Relaxed structures: KMgF3

In KMgF3, every K atom was replaced by Rb, Ag or Cs. Each began in the structure of KMgF3, and the atoms and the lattice relaxed within its symmetry.

KMgF3 (Pm-3m), relaxed in LAK (VASP):
{"group": "Pm-3m", "cell": {"a": 3.961}, "sites": [["F", "3d", 0, 0, 0.5], ["K", "1b", 0.5, 0.5, 0.5], ["Mg", "1a", 0, 0, 0]]}

RbMgF3 (Pm-3m), relaxed in r2SCAN (VASP):
{"group": "Pm-3m", "cell": {"a": 4.051}, "sites": [["F", "3d", 0, 0, 0.5], ["Mg", "1a", 0, 0, 0], ["Rb", "1b", 0.5, 0.5, 0.5]]}

RbMgF3 (Pm-3m), relaxed in LAK (VASP):
{"group": "Pm-3m", "cell": {"a": 4.049}, "sites": [["F", "3d", 0, 0, 0.5], ["Mg", "1a", 0, 0, 0], ["Rb", "1b", 0.5, 0.5, 0.5]]}

AgMgF3 (Pm-3m), unstable to distortion according to a learned potential, relaxed in r2SCAN (VASP):
{"group": "Pm-3m", "cell": {"a": 3.902}, "sites": [["Ag", "1b", 0.5, 0.5, 0.5], ["F", "3d", 0, 0, 0.5], ["Mg", "1a", 0, 0, 0]]}

AgMgF3 (Pm-3m), unstable to distortion according to a learned potential, relaxed in WC (ABINIT):
{"group": "Pm-3m", "cell": {"a": 3.918}, "sites": [["Ag", "1b", 0.5, 0.5, 0.5], ["F", "3d", 0, 0, 0.5], ["Mg", "1a", 0, 0, 0]]}

AgMgF3 (Pm-3m), unstable to distortion according to a learned potential, relaxed in LAK (VASP):
{"group": "Pm-3m", "cell": {"a": 3.913}, "sites": [["Ag", "1b", 0.5, 0.5, 0.5], ["F", "3d", 0, 0, 0.5], ["Mg", "1a", 0, 0, 0]]}

AgMgF3 (Pm-3m), unstable to distortion according to a learned potential, relaxed in LDA (SIESTA):
{"group": "Pm-3m", "cell": {"a": 3.835}, "sites": [["Ag", "1b", 0.5, 0.5, 0.5], ["F", "3d", 0, 0, 0.5], ["Mg", "1a", 0, 0, 0]]}

CsMgF3 (Pm-3m), relaxed in LAK (VASP):
{"group": "Pm-3m", "cell": {"a": 4.197}, "sites": [["Cs", "1b", 0.5, 0.5, 0.5], ["F", "3d", 0, 0, 0.5], ["Mg", "1a", 0, 0, 0]]}

RbMgF3 (Pm-3m), held on the lattice of KMgF3, relaxed in r2SCAN (VASP):
{"group": "Pm-3m", "cell": {"a": 3.971}, "sites": [["F", "3d", 0, 0, 0.5], ["Mg", "1a", 0, 0, 0], ["Rb", "1b", 0.5, 0.5, 0.5]]}

RbMgF3 (Pm-3m), held on the lattice of KMgF3, relaxed in PBEsol (GPAW):
{"group": "Pm-3m", "cell": {"a": 3.992}, "sites": [["F", "3d", 0, 0, 0.5], ["Mg", "1a", 0, 0, 0], ["Rb", "1b", 0.5, 0.5, 0.5]]}

RbMgF3 (Pm-3m), held on the lattice of KMgF3, relaxed in WC (ABINIT):
{"group": "Pm-3m", "cell": {"a": 3.998}, "sites": [["F", "3d", 0, 0, 0.5], ["Mg", "1a", 0, 0, 0], ["Rb", "1b", 0.5, 0.5, 0.5]]}

RbMgF3 (Pm-3m), held on the lattice of KMgF3, relaxed in LAK (VASP):
{"group": "Pm-3m", "cell": {"a": 3.961}, "sites": [["F", "3d", 0, 0, 0.5], ["Mg", "1a", 0, 0, 0], ["Rb", "1b", 0.5, 0.5, 0.5]]}

RbMgF3 (Pm-3m), held on the lattice of KMgF3, relaxed in LDA (SIESTA):
{"group": "Pm-3m", "cell": {"a": 3.914}, "sites": [["F", "3d", 0, 0, 0.5], ["Mg", "1a", 0, 0, 0], ["Rb", "1b", 0.5, 0.5, 0.5]]}
